Ti4CrGa3 (I4/mmm)

The starting structure is a calculated one from the Alexandria database (agm005980217).

Method
Structure relaxed by r2SCAN in our DFT code. Also run on that structure: the hybrid HSE06 (our DFT code). Relaxed separately: PBEsol (our DFT code).

Computing times, on virtual CPUs of a shared AMD EPYC server
Method | k-points | One run
r2SCAN (our DFT code) | 9×9×9 | 58 s on 1 CPU
r2SCAN (VASP) | 9×9×9 | not given
PBEsol (our DFT code) | 9×9×9 | 38 s on 1 CPU
r2SCAN (our DFT code, second run) | 9×9×9 | 42 s on 1 CPU
HSE06 (our DFT code) | 9×9×9 | 1.8 min on 12 CPUs
One run is the wall time to compute the 8-atom cell from scratch, at fixed geometry with those k-points, plus any analysis of its bands, orbitals and charges, which differs between methods.

The properties listed below are for a state with no moment on Cr. HSE06 tends to make a metal's bands too wide and its moments too large, so a GGA is often nearer to measurement. The density of states is a broadened average over interpolated bands, and can be 20% or more from the value at the Fermi level itself.

Structure
The crystal is tetragonal (I4/mmm). Its primitive cell in JSON:
{"lattice_angstrom": [[0.0, -4.3377, 0.0], [-4.3377, 0.0, 0.0], [2.1688, -2.1688, -6.3809]], "species": ["Ti", "Ti", "Ti", "Ti", "Cr", "Ga", "Ga", "Ga"], "fractional": [[0.6203, 0.8797, 0.7594], [0.3797, 0.1203, 0.2406], [0.1203, 0.3797, 0.7594], [0.8797, 0.6203, 0.2406], [0.0, 0.0, 0.0], [0.5, 0.5, 0.0], [0.2429, 0.7571, 0.5142], [0.7571, 0.2429, 0.4858]]}

Properties
Property | Method and value
Formation energy (eV/atom) | r2SCAN gives −0.374, PBEsol gives −0.390
Volume per atom (Å³) | r2SCAN gives 15.01, PBEsol gives 14.69
Bulk modulus (GPa) | PBEsol gives 143
Density of states at E_F (states/eV per atom) | r2SCAN gives 0.69, HSE06 gives 0.50, PBEsol gives 0.70
Shear modulus (GPa) | PBEsol gives 37
Debye temperature from elasticity (K) | PBEsol gives 328

It has no band gap in r2SCAN, and the states at the Fermi level are mainly Ti d. It has none in HSE06 either. The machine-learned potential MACE-MPA-0 has no result, as it relaxes the parent to another structure.

Stability
At 0 K, PBEsol finds no imaginary vibration at the zone centre.